Relaxed structures: CdIn

Films of CdIn with (110) faces were cut to different thicknesses. Each has the bulk's composition, and bare surfaces. Indices refer to the conventional cell of the ordered crystal (P4/nmm). On the cubic axes of the simpler crystal in which Cd and In aren't told apart, (110) is of the type {100}. The in-plane lattice was held at the bulk's, and all atoms relaxed.

CdIn (P4/nmm), relaxed in PBEsol (Quantum ESPRESSO):
{"group": "P4/nmm", "origin": 2, "cell": {"a": 3.154, "c": 9.286}, "sites": [["Cd", "2c", 0.25, 0.25, 0.389], ["In", "2c", 0.25, 0.25, 0.8604]]}

The (110) surface of CdIn (P4/nmm), 4.5 Å film, relaxed in PBEsol (Quantum ESPRESSO):
8
Lattice="9.2832 0 0 0 4.4591 0 0 0 15.2354" pbc="T T F"
In 1.114 1.115 6.27
In 8.169 3.344 6.27
Cd 5.863 1.115 6.597
Cd 3.42 3.344 6.597
Cd 3.42 1.115 8.639
Cd 5.863 3.344 8.639
In 8.169 1.115 8.966
In 1.114 3.344 8.966

The (110) surface of CdIn (P4/nmm), 6.7 Å film, relaxed in PBEsol (Quantum ESPRESSO):
12
Lattice="9.2832 0 0 0 4.4591 0 0 0 17.4709" pbc="T T F"
In 1.19 1.115 6.239
In 8.093 3.344 6.239
Cd 5.734 1.115 6.683
Cd 3.549 3.344 6.683
Cd 3.383 1.115 8.735
In 8.201 1.115 8.735
In 1.082 3.344 8.735
Cd 5.9 3.344 8.735
Cd 5.734 1.115 10.788
Cd 3.549 3.344 10.788
In 1.19 1.115 11.232
In 8.093 3.344 11.232

The (110) surface of CdIn (P4/nmm), 8.9 Å film, relaxed in PBEsol (Quantum ESPRESSO):
16
Lattice="9.2832 0 0 0 4.4591 0 0 0 19.7063" pbc="T T F"
In 1.324 1.115 6.227
In 7.959 3.344 6.227
Cd 5.677 1.115 6.595
Cd 3.606 3.344 6.595
In 8.117 1.115 8.672
In 1.166 3.344 8.672
Cd 3.506 1.115 8.821
Cd 5.777 3.344 8.821
Cd 5.777 1.115 10.886
Cd 3.506 3.344 10.886
In 1.166 1.115 11.034
In 8.117 3.344 11.034
Cd 3.606 1.115 13.111
Cd 5.677 3.344 13.111
In 7.959 1.115 13.479
In 1.324 3.344 13.479
